Orthorhombic TiSiTaC3 from first principles

This crystal was derived from TiSiTaC3 (Imm2; itself made from SiC by substitution) by rearranging the Si and Ti atoms into a pattern of space group C222.

Method
Structure relaxed by PBE in the program VASP. Relaxed separately: the machine-learned potential PET-OMAD-S.

Computing times, on virtual CPUs of a shared server
Method | k-points | One run
PBE (VASP) | 7×7×7 | 3.5 min on 2 CPUs
PET-OMAD-S | n/a | under 1 s on 1 CPU
One run is the wall time to compute the 12-atom cell from scratch, at fixed geometry with those k-points, plus any analysis of its bands, orbitals and charges, which differs between methods.

The density of states is a broadened average over interpolated bands, and can be 20% or more from the value at the Fermi level itself. The orbitals' densities at the program's own Fermi level add up to more than the PBE density of states. Two such values in three are over 10% too low, and some by half. The formation energy's elemental references include diamond-cubic C.

Structure
data_TiSiTaC3
_symmetry_space_group_name_H-M 'C222'
_symmetry_Int_Tables_number 21
_cell_length_a 4.713
_cell_length_b 13.623
_cell_length_c 4.741
_cell_angle_alpha 90
_cell_angle_beta 90
_cell_angle_gamma 90
loop_
_atom_site_label
_atom_site_fract_x
_atom_site_fract_y
_atom_site_fract_z
C1 0.25 0.25 0.7267
C2 0.2349 0.0901 0.2633
Si1 0 0.1728 0.5
Ti1 0 0.3312 0
Ta1 0 0.5 0.5
Ta2 0 0 0

Properties
Formation energy (eV/atom): PBE gives 0.005, PET-OMAD-S gives −0.016
Volume per atom (Å³): PBE gives 12.68, PET-OMAD-S gives 12.42
Bulk modulus (GPa): PET-OMAD-S gives 193
Density of states within 0.4 eV of E_F (states/eV per atom): PBE gives 0.46

It has no band gap in PBE, and the states at the Fermi level are mainly Ti d and Ta d.

Stability
At 0 K, PET-OMAD-S finds no imaginary vibration in a supercell of 48 atoms. In PBE another ordering, of space group Imm2, lies 40 meV/atom lower.